Relaxed structures: Sn3PtS8

In Sn3PtS8, every Sn atom was replaced by Ti, Zr, Hf or Pb. Each began in the structure of Sn3PtS8, and the atoms and the lattice relaxed within its symmetry.

Sn3PtS8 (R-3m), relaxed in PBE (VASP):
{"group": "R-3m", "cell": {"a": 7.44, "c": 17.816}, "sites": [["Pt", "3a", 0, 0, 0], ["S", "6c", 0, 0, 0.2497], ["S", "18h", 0.0283, 0.5141, 0.7449], ["Sn", "9d", 0, 0.5, 0.5]]}

Ti3PtS8 (R-3m), held on the lattice of Sn3PtS8, relaxed in PBE (VASP):
{"group": "R-3m", "cell": {"a": 7.44, "c": 17.816}, "sites": [["Pt", "3a", 0, 0, 0], ["S", "6c", 0, 0, 0.2402], ["S", "18h", 0.0366, 0.5183, 0.7523], ["Ti", "9d", 0, 0.5, 0.5]]}
